BaTiV2O8 (I-4m2)

The starting structure is that of GdVO4 (I4_1/amd), with Gd replaced by equal parts of Ba and Ti in one ordered arrangement.

VASP relaxed the cell in LDA, with PBE PAW potentials (O, Ti_sv, V_sv, Ba_sv), a 520 eV cutoff, Gaussian smearing of 0.02 eV. That geometry also served for the hybrid HSE06 (VASP) and local-orbital LDA+U (SIESTA; U = 2.5 eV on Ti 3d, U = 3.5 eV on V 3d). A copy was also relaxed with the machine-learned potential SevenNet-l3i5.

Computing times, on virtual CPUs of a shared server
Method | k-points | One run
LDA (VASP) | 5×5×5 | not given
LDA+U (SIESTA) | 5×5×5 | 2.5 min on 4 CPUs
r2SCAN (VASP) | 5×5×5 | not given
HSE06 (VASP) | 3×3×3 | not given
SevenNet-l3i5 | n/a | under 1 s on 1 CPU
One run is the wall time to compute the 12-atom cell from scratch, at fixed geometry with those k-points, plus any analysis of its bands, orbitals and charges, which differs between methods.

A machine-learned potential finds that this structure, once disturbed, distorts and gains at least 210 meV per atom.

The crystal is tetragonal (I-4m2). Its primitive cell in POSCAR format:
BaTiV2O8
1.0
-3.5984 3.5984 3.0196
3.5984 -3.5984 3.0196
3.5984 3.5984 -3.0196
O Ti V Ba
8 1 2 1
Direct
0.0593 0.853 0.2062
0.6468 0.853 0.7938
0.147 0.9407 0.7938
0.119 0.4576 0.6614
0.7963 0.4576 0.3386
0.147 0.3532 0.2062
0.5424 0.881 0.3386
0.5424 0.2037 0.6614
0.25 0.75 0.5
0 0 0
0.75 0.25 0.5
0.5 0.5 0

Ti has 8 O at 2.11 to 2.20 Å.

At 0 K, SevenNet-l3i5 finds it unstable, with imaginary vibration at the zone centre (down to 249i cm⁻¹).

Band gap (eV): LDA gives 1.44, HSE06 gives 2.90, LDA+U gives 1.79
Formation energy (eV/atom): LDA gives −2.751
Volume per atom (Å³): LDA gives 13.03, SevenNet-l3i5 gives 14.22
Harmonic-mean electron mass (m_e): LDA gives 1.086, LDA+U gives 1.220

In LDA the gap is nearly direct; the valence edge is mainly O p; the conduction edge is mainly Ti d and V d.